Relaxed structures: LiPrO2

Films of LiPrO2 with (001) faces were cut to different thicknesses. Each has the bulk's composition, and bare surfaces. The in-plane lattice was held at the bulk's, and all atoms relaxed.

LiPrO2 (P21/c), spin-polarized, relaxed in PBEsol:
{"group": "P2_1/c", "cell": {"a": 5.741, "b": 6.002, "c": 5.671, "beta": 103.3}, "sites": [["Li", "4e", 0.1601, 0.6391, 0.6694], ["O", "4e", 0.0679, 0.1318, 0.2919], ["O", "4e", 0.4141, 0.7399, 0.4809], ["Pr", "4e", 0.3, 0.0744, 0.6943]]}
